Relaxed structures: BaIrZnIn

In BaIrZnIn, one Zn atom in 8 was replaced by Cu or Cd. All runs used one cell of 32 atoms, in which the atoms and the lattice relaxed.

BaIrZnIn (R3m), relaxed in PBEsol:
{"group": "R3m", "cell": {"a": 4.434, "c": 17.791}, "sites": [["Ba", "3a", 0, 0, 0.0003], ["In", "3a", 0, 0, 0.8076], ["Ir", "3a", 0, 0, 0.1993], ["Zn", "3a", 0, 0, 0.5411]]}

Cu substituting for Zn in BaIrZnIn (R3m), 1 in 8, relaxed in r2SCAN:
{"group": "R3m", "cell": {"a": 8.888, "c": 36.532}, "sites": [["Ba", "3a", 0, 0, 0.5002], ["Ba", "3a", 0, 0, 0.9993], ["Ba", "9b", 0.1668, 0.3336, 0.3334], ["Ba", "9b", 0.1694, 0.3388, 0.8339], ["Cu", "3a", 0, 0, 0.2323], ["In", "3a", 0, 0, 0.0951], ["In", "3a", 0, 0, 0.5963], ["In", "9b", 0.1675, 0.3349, 0.4293], ["In", "9b", 0.1686, 0.3371, 0.9288], ["Ir", "3a", 0, 0, 0.401], ["Ir", "3a", 0, 0, 0.8994], ["Ir", "9b", 0, 0.5, 0.3997], ["Ir", "9b", 0.1669, 0.3338, 0.2326], ["Zn", "3a", 0, 0, 0.7298], ["Zn", "9b", 0.0001, 0.5001, 0.2301], ["Zn", "9b", 0.1669, 0.3337, 0.0633]]}

Cu substituting for Zn in BaIrZnIn (R3m), 1 in 8, relaxed in PBEsol:
{"group": "R3m", "cell": {"a": 8.848, "c": 35.571}, "sites": [["Ba", "3a", 0, 0, 0.4999], ["Ba", "3a", 0, 0, 0.999], ["Ba", "9b", 0.1668, 0.3336, 0.3331], ["Ba", "9b", 0.1698, 0.3396, 0.8337], ["Cu", "3a", 0, 0, 0.2323], ["In", "3a", 0, 0, 0.0955], ["In", "3a", 0, 0, 0.5966], ["In", "9b", 0.1676, 0.3352, 0.4299], ["In", "9b", 0.1686, 0.3372, 0.9294], ["Ir", "3a", 0, 0, 0.4011], ["Ir", "3a", 0, 0, 0.9002], ["Ir", "9b", 0.0001, 0.5001, 0.3998], ["Ir", "9b", 0.1669, 0.3337, 0.2328], ["Zn", "3a", 0, 0, 0.729], ["Zn", "9b", 0, 0.5, 0.2295], ["Zn", "9b", 0.1669, 0.3338, 0.0627]]}

Cd substituting for Zn in BaIrZnIn (R3m), 1 in 8, relaxed in r2SCAN:
{"group": "R3m", "cell": {"a": 8.983, "c": 36.292}, "sites": [["Ba", "3a", 0, 0, 0.4994], ["Ba", "3a", 0, 0, 0.9988], ["Ba", "9b", 0.1678, 0.3355, 0.8337], ["Ba", "9b", 0.1716, 0.3432, 0.3352], ["Cd", "3a", 0, 0, 0.2752], ["In", "3a", 0, 0, 0.4038], ["In", "3a", 0, 0, 0.9027], ["In", "9b", 0.1682, 0.3364, 0.7384], ["In", "9b", 0.1685, 0.337, 0.2381], ["Ir", "3a", 0, 0, 0.1004], ["Ir", "3a", 0, 0, 0.6011], ["Ir", "9b", 0.0001, 0.5001, 0.0987], ["Ir", "9b", 0.011, 0.5055, 0.5977], ["Zn", "3a", 0, 0, 0.7693], ["Zn", "9b", 0.0013, 0.5007, 0.2696], ["Zn", "9b", 0.1671, 0.3342, 0.1028]]}

Cd substituting for Zn in BaIrZnIn (R3m), 1 in 8, relaxed in PBEsol:
{"group": "R3m", "cell": {"a": 8.934, "c": 35.4}, "sites": [["Ba", "3a", 0, 0, 0.4997], ["Ba", "3a", 0, 0, 0.9989], ["Ba", "9b", 0.1677, 0.3354, 0.8338], ["Ba", "9b", 0.1722, 0.3443, 0.3353], ["Cd", "3a", 0, 0, 0.2762], ["In", "3a", 0, 0, 0.4031], ["In", "3a", 0, 0, 0.902], ["In", "9b", 0.1678, 0.3357, 0.2376], ["In", "9b", 0.1683, 0.3367, 0.7378], ["Ir", "3a", 0, 0, 0.1004], ["Ir", "3a", 0, 0, 0.6007], ["Ir", "9b", 0.0001, 0.5001, 0.0987], ["Ir", "9b", 0.0107, 0.5053, 0.5977], ["Zn", "3a", 0, 0, 0.7697], ["Zn", "9b", 0.0013, 0.5007, 0.2699], ["Zn", "9b", 0.1672, 0.3344, 0.1034]]}
